Computed properties of Sn3Cd2S5 (R3m)

This crystal was modelled from Pb3Zn2S5 (Cm; itself made from PbS by substitution) by replacing Zn by Cd, then replacing Pb by Sn.

We optimised the atoms and lattice with plane-wave r2SCAN+rVV10 in VASP, keeping the symmetry. We then ran the hybrid HSE06 (VASP) on the result. For comparison we relaxed it with rev-vdW-DF2 (VASP).

Computing times, on virtual CPUs of a shared AMD EPYC server
Method | k-points | One run
r2SCAN+rVV10 (VASP) | 8×8×8 | 4.1 min on 16 CPUs
rev-vdW-DF2 (VASP) | 8×8×8 | 3.5 min on 8 CPUs
LAK (VASP) | 8×8×8 | 23 min on 4 CPUs
HSE06 (VASP) | 4×4×4 | 34 min on 16 CPUs
One run is the wall time to compute the 10-atom cell from scratch, at fixed geometry with those k-points, plus any analysis of its bands, orbitals and charges, which differs between methods. Semilocal runs correct the energies, forces and stresses of HSE06 (VASP) for a coarse k-mesh, and a single run's time leaves them out.

The formation energy's elemental references include the S8 molecule. The HSE06 k-mesh is coarse, which can put its gap about 0.05 eV off.

{"space_group": "R3m (No. 160, hexagonal axes)", "abc_angstrom": [4.076, 4.076, 52.899], "angles": [90, 90, 120], "sites": [["S", "3a", 0, 0, 0.4947], ["S", "3a", 0, 0, 0.0947], ["S", "3a", 0, 0, 0.3625], ["S", "3a", 0, 0, 0.6282], ["S", "3a", 0, 0, 0.2282], ["Cd", "3a", 0, 0, 0.1427], ["Cd", "3a", 0, 0, 0.2762], ["Sn", "3a", 0, 0, 0.869], ["Sn", "3a", 0, 0, 0.7356], ["Sn", "3a", 0, 0, 0.0024]]}

Method | Band gap (eV) | Formation energy (eV/atom) | Volume per atom (Å³) | Harmonic-mean electron mass (m_e)
r2SCAN+rVV10 | 0.89 | −0.574 | 25.38 | 0.278
HSE06 | 1.18 | n/a | n/a | n/a
rev-vdW-DF2 | 0.68 | −0.573 | 25.67 | 0.254

In r2SCAN+rVV10 the gap is indirect; the valence edge is mainly S p and Sn s; the conduction edge is mainly Sn p and S s.